Relaxed structures: GaAl2N3

One point defect at a time was put into GaAl2N3: N vacancy (next to 3 Al and 1 Ga); Ga vacancy. The perfect cell has 48 atoms. Its lattice was held, and the atoms relaxed.

GaAl2N3 (P63mc), relaxed in PBEsol (VASP):
{"group": "P6_3mc", "cell": {"a": 3.135, "c": 15.178}, "sites": [["Al", "2b", "1/3", "2/3", 0.3317], ["Al", "2b", "1/3", "2/3", 0.6679], ["Ga", "2b", "1/3", "2/3", 0.0005], ["N", "2b", "1/3", "2/3", 0.1298], ["N", "2b", "1/3", "2/3", 0.4569], ["N", "2b", "1/3", "2/3", 0.7931]]}

A neutral N vacancy (next to 3 Al and 1 Ga) in GaAl2N3 (P63mc), 48-atom cell, spin-polarized, relaxed in PBEsol (VASP):
{"group": "P3m1", "cell": {"a": 6.27, "c": 15.178}, "sites": [["Al", "1a", 0, 0, 0.3307], ["Al", "1a", 0, 0, 0.668], ["Al", "1c", "2/3", "1/3", 0.168], ["Al", "1c", "2/3", "1/3", 0.8316], ["Al", "3d", 0.0002, 0.5001, 0.6682], ["Al", "3d", 0.1661, 0.3322, 0.8325], ["Al", "3d", 0.1663, 0.3327, 0.1668], ["Al", "3d", 0.5001, 0.0003, 0.3314], ["Ga", "1a", 0, 0, 0.0094], ["Ga", "1c", "2/3", "1/3", 0.5005], ["Ga", "3d", 0.1667, 0.3333, 0.5003], ["Ga", "3d", 0.5002, 0.0003, 0.9999], ["N", "1a", 0, 0, 0.456], ["N", "1a", 0, 0, 0.793], ["N", "1c", "2/3", "1/3", 0.293], ["N", "1c", "2/3", "1/3", 0.6299], ["N", "1c", "2/3", "1/3", 0.9567], ["N", "3d", 0.0003, 0.5002, 0.7935], ["N", "3d", 0.1657, 0.3315, 0.958], ["N", "3d", 0.1666, 0.3331, 0.2921], ["N", "3d", 0.1667, 0.3334, 0.6295], ["N", "3d", 0.5, 0.0001, 0.4564], ["N", "3d", 0.5007, 0.0014, 0.1293]]}
